TiTaVAl5 (P4/mmm)

This crystal was built from TiTaNbAl5 (P4/mmm; itself made from Ti3Al5 by substitution) by replacing Nb by V.

Method
r2SCAN: meta-GGA DFT (our DFT code), gave the structure
PBEsol: plane-wave DFT (our DFT code), relaxed for itself
PET-OMAD-S: machine-learned potential, relaxed for itself

Computing times, on virtual CPUs of a shared Intel Xeon (Granite Rapids) server
Method | k-points | One run
r2SCAN (our DFT code) | 9×9×4 | 42 s on 1 CPU
r2SCAN (VASP) | 9×9×4 | not given
PBEsol (our DFT code) | 9×9×4 | 30 s on 1 CPU
r2SCAN+SOC (our DFT code) | 9×9×4 | 3.3 min on 2 CPUs
PET-OMAD-S | n/a | under 1 s on 1 CPU
One run is the wall time to compute the 8-atom cell from scratch, at fixed geometry with those k-points, plus any analysis of its bands, orbitals and charges, which differs between methods.

The density of states is a broadened average over interpolated bands, and can be 20% or more from the value at the Fermi level itself.

Properties
Property | r2SCAN | PBEsol | PET-OMAD-S
Formation energy (eV/atom) | −0.361 | −0.308 | −0.292
Volume per atom (Å³) | 15.48 | 15.33 | 15.35
Bulk modulus (GPa) | n/a | 131 | 121
Density of states at E_F (states/eV per atom) | 0.38 | 0.44 | n/a
Shear modulus (GPa) | n/a | 82 | 74
Highest phonon at Γ (cm⁻¹) | n/a | 351 | 344

It has no band gap in r2SCAN.

Stability
At 0 K, PBEsol finds no imaginary vibration at the zone centre.

Structure
{"space_group": "P4/mmm (No. 123)", "abc_angstrom": [3.867, 3.867, 8.279], "angles": [90, 90, 90], "sites": [["Al", "4i", 0, 0.5, 0.2539], ["Al", "1a", 0, 0, 0], ["Ti", "1c", 0.5, 0.5, 0], ["V", "1d", 0.5, 0.5, 0.5], ["Ta", "1b", 0, 0, 0.5]]}